Relaxed structures: SrLa3Zn2

Films of SrLa3Zn2 with (101) faces were cut to different thicknesses. Each has the bulk's composition, and bare surfaces. Indices refer to the conventional cell of the ordered crystal (P4/mmm). The in-plane lattice was held at the bulk's, and all atoms relaxed.

SrLa3Zn2 (P4/mmm), relaxed in PBEsol:
{"group": "P4/mmm", "cell": {"a": 3.773, "c": 13.0}, "sites": [["La", "1d", 0.5, 0.5, 0.5], ["La", "2h", 0.5, 0.5, 0.2351], ["Sr", "1a", 0, 0, 0], ["Zn", "2g", 0, 0, 0.3637]]}

The (101) surface of SrLa3Zn2 (P4/mmm), 7.2 Å film, relaxed in r2SCAN:
12
Lattice="13.9175 0 0 0 3.8515 0 0 0 19.2611" pbc="T T F"
La 2.422 1.926 6.795
Zn 8.922 0 7.174
Sr 12.472 0 7.46
La 6.257 1.926 8.01
Zn 3.818 0 8.74
La 9.32 1.926 9.498
La 1.356 1.926 9.763
Zn 6.857 0 10.521
La 4.419 1.926 11.251
Sr 12.121 0 11.802
Zn 1.754 0 12.087
La 8.254 1.926 12.466

The (101) surface of SrLa3Zn2 (P4/mmm), 7.2 Å film, relaxed in PBEsol:
12
Lattice="13.5349 0 0 0 3.7735 0 0 0 19.2611" pbc="T T F"
La 2.522 1.887 7
Zn 8.665 0 7.11
Sr 12.174 0 7.529
La 6.068 1.887 7.733
Zn 3.898 0 9.059
La 9.041 1.887 9.477
La 1.341 1.887 9.785
Zn 6.485 0 10.202
La 4.314 1.887 11.528
Sr 11.743 0 11.732
Zn 1.717 0 12.151
La 7.861 1.887 12.261

The (101) surface of SrLa3Zn2 (P4/mmm), 10.9 Å film, relaxed in r2SCAN:
18
Lattice="13.9175 0 0 0 3.8515 0 0 0 22.8853" pbc="T T F"
Zn 8.729 0 6.83
La 2.458 1.926 7.05
Sr 12.601 0 7.367
La 6.127 1.926 8.01
Zn 3.743 0 9.054
La 9.288 1.926 9.062
La 1.363 1.926 10.054
Zn 7.161 0 10.424
Sr 11.756 0 11.443
La 4.798 1.926 11.443
Zn 2.434 0 12.462
La 8.232 1.926 12.831
Zn 5.852 0 13.831
La 0.307 1.926 13.823
La 3.469 1.926 14.876
Sr 10.911 0 15.518
La 7.137 1.926 15.835
Zn 0.866 0 16.055

The (101) surface of SrLa3Zn2 (P4/mmm), 10.9 Å film, relaxed in PBEsol:
18
Lattice="13.5349 0 0 0 3.7735 0 0 0 22.8853" pbc="T T F"
Zn 8.422 0 6.884
La 2.401 1.887 7.108
Sr 12.262 0 7.424
La 5.919 1.887 8.068
La 9.075 1.887 9.104
Zn 3.578 0 9.165
La 1.214 1.887 10.091
Zn 6.985 0 10.456
Sr 11.433 0 11.443
La 4.666 1.887 11.443
Zn 2.347 0 12.429
La 8.117 1.887 12.794
Zn 5.753 0 13.72
La 0.256 1.887 13.782
La 3.412 1.887 14.818
Sr 10.604 0 15.461
La 6.93 1.887 15.777
Zn 0.909 0 16.001

The (101) surface of SrLa3Zn2 (P4/mmm), 14.5 Å film, relaxed in r2SCAN:
24
Lattice="13.9175 0 0 0 3.8515 0 0 0 26.5095" pbc="T T F"
Zn 8.839 0 6.866
La 2.529 1.926 7.097
Sr 12.675 0 7.419
La 6.094 1.926 7.715
Zn 3.992 0 9.115
La 9.351 1.926 9.116
Zn 6.885 0 10.064
La 1.543 1.926 10.089
Sr 11.963 0 11.446
La 4.842 1.926 11.618
La 8.075 1.926 12.418
Zn 2.355 0 12.495
Zn 6.16 0 14.014
La 0.439 1.926 14.091
La 3.672 1.926 14.891
Sr 10.469 0 15.063
Zn 1.63 0 16.445
La 6.971 1.926 16.421
Zn 4.523 0 17.394
La 13.081 1.926 17.394
La 2.421 1.926 18.795
Sr 9.757 0 19.09
La 5.985 1.926 19.412
Zn 13.593 0 19.644

The (101) surface of SrLa3Zn2 (P4/mmm), 14.5 Å film, relaxed in PBEsol:
24
Lattice="13.5349 0 0 0 3.7735 0 0 0 26.5095" pbc="T T F"
Zn 8.579 0 6.925
La 2.45 1.887 7.221
Sr 12.317 0 7.511
La 5.948 1.887 7.777
Zn 3.906 0 9.219
La 9.109 1.887 9.174
Zn 6.694 0 10.135
La 1.469 1.887 10.145
Sr 11.66 0 11.455
La 4.67 1.887 11.669
La 7.978 1.887 12.421
Zn 2.213 0 12.538
Zn 6.068 0 13.972
La 0.303 1.887 14.088
La 3.611 1.887 14.84
Sr 10.156 0 15.054
Zn 1.586 0 16.375
La 6.812 1.887 16.365
Zn 4.375 0 17.291
La 12.706 1.887 17.335
La 2.333 1.887 18.732
Sr 9.498 0 18.998
La 5.83 1.887 19.289
Zn 13.236 0 19.584
